Relaxed structures: MgI2

In MgI2, every I atom was replaced by Cl or Br. Each began in the structure of MgI2, and the atoms and the lattice relaxed within its symmetry.

MgI2 (R-3m), relaxed in rVV10 (VASP):
{"group": "R-3m", "cell": {"a": 4.199, "c": 20.587}, "sites": [["I", "6c", 0, 0, 0.2512], ["Mg", "3a", 0, 0, 0]]}

MgI2 (R-3m), relaxed in optPBE-vdW (VASP):
{"group": "R-3m", "cell": {"a": 4.205, "c": 21.077}, "sites": [["I", "6c", 0, 0, 0.2536], ["Mg", "3a", 0, 0, 0]]}

MgI2 (R-3m), relaxed in PBEsol+D3(BJ) (Quantum ESPRESSO):
{"group": "R-3m", "cell": {"a": 4.06, "c": 19.819}, "sites": [["I", "6c", 0, 0, 0.249], ["Mg", "3a", 0, 0, 0]]}

MgI2 (R-3m), relaxed in r2SCAN+D4+SOC (our DFT code):
{"group": "R-3m", "cell": {"a": 4.168, "c": 20.982}, "sites": [["I", "6c", 0, 0, 0.2539], ["Mg", "3a", 0, 0, 0]]}

MgI2 (R-3m), relaxed in LDA (SIESTA):
{"group": "R-3m", "cell": {"a": 4.092, "c": 20.16}, "sites": [["I", "6c", 0, 0, 0.2503], ["Mg", "3a", 0, 0, 0]]}

MgCl2 (R-3m), relaxed in rVV10 (VASP):
{"group": "R-3m", "cell": {"a": 3.652, "c": 17.372}, "sites": [["Cl", "6c", 0, 0, 0.254], ["Mg", "3a", 0, 0, 0]]}

MgCl2 (R-3m), relaxed in r2SCAN+D3(BJ) (our DFT code):
{"group": "R-3m", "cell": {"a": 3.621, "c": 17.504}, "sites": [["Cl", "6c", 0, 0, 0.2553], ["Mg", "3a", 0, 0, 0]]}

MgCl2 (R-3m), relaxed in optPBE-vdW (VASP):
{"group": "R-3m", "cell": {"a": 3.663, "c": 17.731}, "sites": [["Cl", "6c", 0, 0, 0.2557], ["Mg", "3a", 0, 0, 0]]}

MgCl2 (R-3m), relaxed in PBEsol+D3(BJ) (Quantum ESPRESSO):
{"group": "R-3m", "cell": {"a": 3.581, "c": 17.039}, "sites": [["Cl", "6c", 0, 0, 0.2529], ["Mg", "3a", 0, 0, 0]]}

MgCl2 (R-3m), relaxed in LDA (SIESTA):
{"group": "R-3m", "cell": {"a": 3.584, "c": 16.888}, "sites": [["Cl", "6c", 0, 0, 0.2519], ["Mg", "3a", 0, 0, 0]]}

MgBr2 (R-3m), relaxed in HSE06+D3 (VASP):
{"group": "R-3m", "cell": {"a": 3.833, "c": 19.395}, "sites": [["Br", "6c", 0, 0, 0.2565], ["Mg", "3a", 0, 0, 0]]}

MgBr2 (R-3m), relaxed in rVV10 (VASP):
{"group": "R-3m", "cell": {"a": 3.871, "c": 18.748}, "sites": [["Br", "6c", 0, 0, 0.2523], ["Mg", "3a", 0, 0, 0]]}

MgBr2 (R-3m), relaxed in r2SCAN+D3(BJ) (our DFT code):
{"group": "R-3m", "cell": {"a": 3.827, "c": 18.858}, "sites": [["Br", "6c", 0, 0, 0.2539], ["Mg", "3a", 0, 0, 0]]}

MgBr2 (R-3m), relaxed in optPBE-vdW (VASP):
{"group": "R-3m", "cell": {"a": 3.875, "c": 19.126}, "sites": [["Br", "6c", 0, 0, 0.2543], ["Mg", "3a", 0, 0, 0]]}

MgBr2 (R-3m), relaxed in PBEsol+D3(BJ) (Quantum ESPRESSO):
{"group": "R-3m", "cell": {"a": 3.767, "c": 18.233}, "sites": [["Br", "6c", 0, 0, 0.2508], ["Mg", "3a", 0, 0, 0]]}

MgBr2 (R-3m), relaxed in r2SCAN+D4+SOC (our DFT code):
{"group": "R-3m", "cell": {"a": 3.837, "c": 19.072}, "sites": [["Br", "6c", 0, 0, 0.2548], ["Mg", "3a", 0, 0, 0]]}

MgBr2 (R-3m), relaxed in LDA (SIESTA):
{"group": "R-3m", "cell": {"a": 3.779, "c": 18.32}, "sites": [["Br", "6c", 0, 0, 0.251], ["Mg", "3a", 0, 0, 0]]}
